Computed properties of SnGeF8 (C2/m)

The starting structure is that of SnF4 (I4/mmm), with half of the Sn replaced by Ge in one ordered arrangement.

How was it computed?
PBE+D3(BJ): plane-wave DFT (VASP), gave the structure
PBE0: hybrid DFT (our DFT code), at the PBE+D3(BJ) geometry
PET-MAD-S 1.6+D3(BJ): machine-learned potential, relaxed for itself

Computing times, on virtual CPUs of a shared Intel Xeon (Granite Rapids) server
Method | k-points | One run
PBE+D3(BJ) (VASP) | 7×7×3 | not given
r2SCAN+rVV10 (our DFT code) | 7×7×3 | 38 s on 1 CPU
PBE0 (our DFT code) | 4×4×2 | 2.7 min on 1 CPU
PET-MAD-S 1.6+D3(BJ) | n/a | under 1 s on 1 CPU
One run is the wall time to compute the 10-atom cell from scratch, at fixed geometry with those k-points, plus any analysis of its bands, orbitals and charges, which differs between methods.

A machine-learned potential finds that this structure, once disturbed, distorts and gains at least 9 meV per atom.

Where are the atoms?
data_SnGeF8
_symmetry_space_group_name_H-M 'C2/m'
_symmetry_Int_Tables_number 12
_cell_length_a 9.091
_cell_length_b 4.021
_cell_length_c 7.973
_cell_angle_alpha 90
_cell_angle_beta 115.61
_cell_angle_gamma 90
loop_
_atom_site_label
_atom_site_fract_x
_atom_site_fract_y
_atom_site_fract_z
F1 0.2323 0 0.6139
F2 0.0049 0 0.7644
F3 0 0.5 0
F4 0.2098 0 0.1066
F5 0 0.5 0.5
Ge1 0 0 0
Sn1 0 0 0.5

What does the calculation predict?
Method | Band gap (eV) | Formation energy (eV/atom) | Volume per atom (Å³) | Bulk modulus (GPa)
PBE+D3(BJ) | 3.31 | −2.321 | 13.14 | n/a
PBE0 | 6.31 | n/a | n/a | n/a
PET-MAD-S 1.6+D3(BJ) | n/a | −2.587 | 12.23 | 54

In PBE+D3(BJ) the gap is indirect; the valence edge is mainly F p; the conduction edge is mainly F p and Sn s. In our DFT code, PBE+D3(BJ) gives a volume per atom of 13.44 Å³.

What is known of its stability?
At 0 K, PBE+D3(BJ) in our DFT code finds it unstable, with imaginary vibration at the zone centre (down to 191i cm⁻¹).